Monoclinic TaNb3As4P4 from first principles

This crystal was modelled from NbAsP (Cm; itself made from NbAs2 by substitution) by replacing 25% of the Nb by Ta in an ordered pattern.

GPAW relaxed the cell in PBEsol, with GPAW's PBE PAW data sets, plane waves to 450 eV, Gaussian smearing of 0.1 eV. A copy was also relaxed with the machine-learned potential PET-MAD-S 1.6.

Computing times, on virtual CPUs of a shared server
Method | k-points | One run
PBEsol (GPAW) | 9×9×2 | 2.5 min on 4 CPUs
PET-MAD-S 1.6 | n/a | under 1 s on 1 CPU
One run is the wall time to compute the 12-atom cell from scratch, at fixed geometry with those k-points, plus any analysis of its bands, orbitals and charges, which differs between methods.

The density of states is a broadened average over interpolated bands, and can be 20% or more from the value at the Fermi level itself. The formation energy's elemental references include orthorhombic P.

data_TaNb3As4P4
_symmetry_space_group_name_H-M 'Cm'
_symmetry_Int_Tables_number 8
_cell_length_a 9.096
_cell_length_b 3.308
_cell_length_c 13.38
_cell_angle_alpha 90
_cell_angle_beta 96.98
_cell_angle_gamma 90
loop_
_atom_site_label
_atom_site_fract_x
_atom_site_fract_y
_atom_site_fract_z
P1 0.3697 0 0.2377
P2 0.1318 0 0.2628
P3 0.6453 0 0.0574
P4 0.1477 0 0.5459
As1 0.8512 0 0.4405
As2 0.8789 0 0.7355
As3 0.623 0 0.7653
As4 0.3488 0 0.9519
Ta1 0.9402 0 0.1061
Nb1 0.5613 0 0.3952
Nb2 0.4433 0 0.5934
Nb3 0.0589 0 0.9083

At 0 K, PET-MAD-S 1.6 finds no imaginary vibration in a supercell of 48 atoms. Its PBEsol energy of mixing from NbAsP and TaAsP in the Cm structure is −4 meV/atom.

Property | Method and value
Formation energy (eV/atom) | PBEsol gives −0.675, PET-MAD-S 1.6 gives −0.661
Volume per atom (Å³) | PBEsol gives 16.65, PET-MAD-S 1.6 gives 17.17
Bulk modulus (GPa) | PET-MAD-S 1.6 gives 124
Density of states within 0.4 eV of E_F (states/eV per atom) | PBEsol gives 0.14

It has no band gap in PBEsol.